Relaxed structures: Co2PtCu2Al5

One point defect at a time was put into Co2PtCu2Al5: Al vacancy (site 1 of 5); Co vacancy (site 2 of 2). The perfect cell has 40 atoms. Its lattice was held, and the atoms relaxed.

Co2PtCu2Al5 (P4mm), spin-polarized, relaxed in PBEsol (VASP):
{"group": "P4mm", "cell": {"a": 2.888, "c": 15.022}, "sites": [["Al", "1a", 0, 0, 0.1931], ["Al", "1a", 0, 0, 0.4164], ["Al", "1a", 0, 0, 0.5994], ["Al", "1a", 0, 0, 0.8047], ["Al", "1a", 0, 0, 0.9866], ["Co", "1b", 0.5, 0.5, 0.5074], ["Co", "1b", 0.5, 0.5, 0.8972], ["Cu", "1b", 0.5, 0.5, 0.0883], ["Cu", "1b", 0.5, 0.5, 0.7025], ["Pt", "1b", 0.5, 0.5, 0.3043]]}

A neutral Al vacancy (site 1 of 5) in Co2PtCu2Al5 (P4mm), 40-atom cell, spin-polarized, relaxed in PBEsol (VASP):
{"group": "I4mm", "cell": {"a": 5.776, "c": 30.043}, "sites": [["Al", "2a", 0, 0, 0.0925], ["Al", "2a", 0, 0, 0.1999], ["Al", "2a", 0, 0, 0.2915], ["Al", "2a", 0, 0, 0.4074], ["Al", "2a", 0, 0, 0.5037], ["Al", "2a", 0, 0, 0.5961], ["Al", "2a", 0, 0, 0.6994], ["Al", "2a", 0, 0, 0.7923], ["Al", "2a", 0, 0, 0.9025], ["Al", "4b", 0, 0.5, 0.0067], ["Al", "4b", 0, 0.5, 0.0964], ["Al", "4b", 0, 0.5, 0.1997], ["Al", "4b", 0, 0.5, 0.292], ["Al", "4b", 0, 0.5, 0.4059], ["Co", "8c", 0.2469, 0.2469, 0.5506], ["Co", "8c", 0.2494, 0.2494, 0.7461], ["Cu", "8c", 0.2274, 0.2274, 0.9592], ["Cu", "8c", 0.2472, 0.2472, 0.1473], ["Pt", "8c", 0.2482, 0.2482, 0.3484]]}

A neutral Co vacancy (site 2 of 2) in Co2PtCu2Al5 (P4mm), 40-atom cell, spin-polarized, relaxed in PBEsol (VASP):
{"group": "I4mm", "cell": {"a": 5.776, "c": 30.043}, "sites": [["Al", "8c", 0.2433, 0.2433, 0.4516], ["Al", "8c", 0.2445, 0.2445, 0.5406], ["Al", "8c", 0.2469, 0.2469, 0.848], ["Al", "8c", 0.2474, 0.2474, 0.1527], ["Al", "8c", 0.2497, 0.2497, 0.2567], ["Co", "2a", 0, 0, 0.3027], ["Co", "2a", 0, 0, 0.8005], ["Co", "2a", 0, 0, 0.9961], ["Co", "4b", 0, 0.5, 0.3017], ["Co", "4b", 0, 0.5, 0.4964], ["Cu", "2a", 0, 0, 0.2058], ["Cu", "2a", 0, 0, 0.397], ["Cu", "2a", 0, 0, 0.7044], ["Cu", "2a", 0, 0, 0.9014], ["Cu", "4b", 0, 0.5, 0.2057], ["Cu", "4b", 0, 0.5, 0.4004], ["Pt", "2a", 0, 0, 0.0966], ["Pt", "2a", 0, 0, 0.6005], ["Pt", "4b", 0, 0.5, 0.0956]]}
